Crystal record: Cr4Ni2B (Fd-3m)

The starting structure is that of Nb4Rh2C (Fd-3m), with Nb replaced by Cr, Rh replaced by Ni, and C replaced by B.

Method
VASP relaxed the atoms and the lattice in PBE, with PBE PAW potentials (B, Cr_pv, Ni_pv), a 520 eV cutoff, Gaussian smearing of 0.1 eV and 4×4×4 k-points along the computed cell's own vectors. The spins are collinear and spin–orbit coupling is left out, so no moment has an orbital part. An atom's moment is the part within a sphere round it, so the atoms' moments needn't add up to the cell's.

Computing times, on virtual CPUs of a shared Intel Xeon server
Method | k-points | Work | Runs | Total CPU time
PBE (VASP) | 4×4×4 | 1 cell of 28 atoms, relaxed | 2 | 76 min
A total includes any relaxation, mostly from another method's geometry, and further runs for band edges, spin states, other properties or references, whose cells and meshes can differ.

The PBE formation energy is against the pure elements, each relaxed by the same method, and has no fitted corrections. In a test on known compounds, such values lay typically 0.05 eV per atom from measured enthalpies, and over 0.18 in one case of ten.

Structure
The crystal is cubic (Fd-3m). Its 28-atom cell in fractional coordinates:
a, b, c = 7.536, 7.536, 7.536 Å; α, β, γ = 60°, 60°, 60°
B 0.125 0.625 0.625
B 0.625 0.125 0.625
B 0.625 0.625 0.125
B 0.625 0.625 0.625
Cr 0.625 0.125 0.125
Cr 0.125 0.625 0.125
Cr 0.125 0.125 0.625
Cr 0.125 0.125 0.125
Cr 0.3074 0.3074 0.6926
Cr 0.6926 0.6926 0.3074
Cr 0.3074 0.6926 0.3074
Cr 0.6926 0.3074 0.6926
Cr 0.6926 0.3074 0.3074
Cr 0.3074 0.6926 0.6926
Cr 0.9426 0.9426 0.5574
Cr 0.5574 0.5574 0.9426
Cr 0.9426 0.5574 0.9426
Cr 0.5574 0.9426 0.5574
Cr 0.5574 0.9426 0.9426
Cr 0.9426 0.5574 0.5574
Ni 0.2551 0.915 0.915
Ni 0.915 0.2551 0.915
Ni 0.915 0.915 0.2551
Ni 0.915 0.915 0.915
Ni 0.9949 0.335 0.335
Ni 0.335 0.9949 0.335
Ni 0.335 0.335 0.9949
Ni 0.335 0.335 0.335

Spin moments in μB, in the same order of atoms:
PBE: 0.00 0.00 0.00 0.00 0.00 0.00 0.00 0.00 0.00 0.00 0.00 0.00 0.00 0.00 0.00 0.00 0.00 0.00 0.00 0.00 0.00 0.00 0.00 0.00 0.00 0.00 0.00 0.00

Results
Property | Method and value
Net spin moment of the 28-atom cell | PBE gives 0.00 μB
Formation energy | PBE gives 0.079 eV/atom
Volume | PBE gives 10.81 Å³ per atom

In PBE the state given has no atom with a moment of 0.1 μB or more, and no gap or one of under 0.1 eV. Its spins started with sizes of 3 μB on Cr and 1.5 μB on Ni. The crystal was relaxed from a start with parallel spins. No antiparallel start was tried, and one might keep its moments. The relaxation kept the symmetry of the atoms and their starting spins. Any distortions of under 0.02 Å were then averaged out.

As the formation energy is positive, the crystal is unstable against its elements in this method.